Gd2Co2Si5Ge (Amm2)

Gd2Co2Si5Ge was built from GdCoSi3 (I4mm) by replacing 16.7% of the Si by Ge in an ordered pattern.

Structure relaxed by PBEsol in a DFT program. Relaxed separately: the hybrid HISS and the machine-learned potential MACE-MPA-0.

Computing times, on virtual CPUs of a shared AMD EPYC server
Method | k-points | One run
PBEsol | 6×6×6 | 2.3 min on 1 CPU
HISS | 6×6×6 | 1.7 min on 12 CPUs
MACE-MPA-0 | n/a | under 1 s on 1 CPU
One run is the wall time to compute the 10-atom cell from scratch, at fixed geometry with those k-points, plus any analysis of its bands, orbitals and charges, which differs between methods.

PBEsol: Without U the 4f levels lie too near the Fermi level. HISS: An open 4f shell can settle in one of several states, which need not be the lowest. HISS tends to make a metal's bands too wide and its moments too large, so a GGA is often nearer to measurement. HISS is a doubly range-separated hybrid on PBE, with exact exchange only at middle range. The density of states is a broadened average over interpolated bands, and can be 20% or more from the value at the Fermi level itself. Bulk Gd2Co2Si5Ge was computed with parallel spins. At its relaxed geometry under PBEsol, the lower of two antiparallel starts ends within 15 meV per magnetic atom, so the true order is left open.

Orthorhombic, Amm2 (No. 38), with a = 5.735 Å, b = 5.728 Å, c = 9.528 Å
Ge 2a (0, 0, 0.427)
Si 2b (1/2, 0, 0.928), 8f (0.256, 0.256, 0.258)
Co 2b (1/2, 0, 0.159), 2a (0, 0, 0.664)
Gd 2a (0, 0, 0.002), 2b (1/2, 0, 0.499)

Formation energy (eV/atom): PBEsol gives −0.762, MACE-MPA-0 gives −0.666
Spin moment per atom (μB): PBEsol gives 1.37, HISS gives 1.39
Volume per atom (Å³): PBEsol gives 15.65, HISS gives 15.54, MACE-MPA-0 gives 16.32
Bulk modulus (GPa): PBEsol gives 128, MACE-MPA-0 gives 126
Density of states within 0.4 eV of E_F (states/eV per atom): PBEsol gives 0.37, HISS gives 0.22
Shear modulus (GPa): PBEsol gives 75, MACE-MPA-0 gives 70
Debye temperature from elasticity (K): PBEsol gives 439, MACE-MPA-0 gives 427

It has no band gap in PBEsol. It has none in HISS either.

At 0 K, PBEsol finds no imaginary vibration at the zone centre.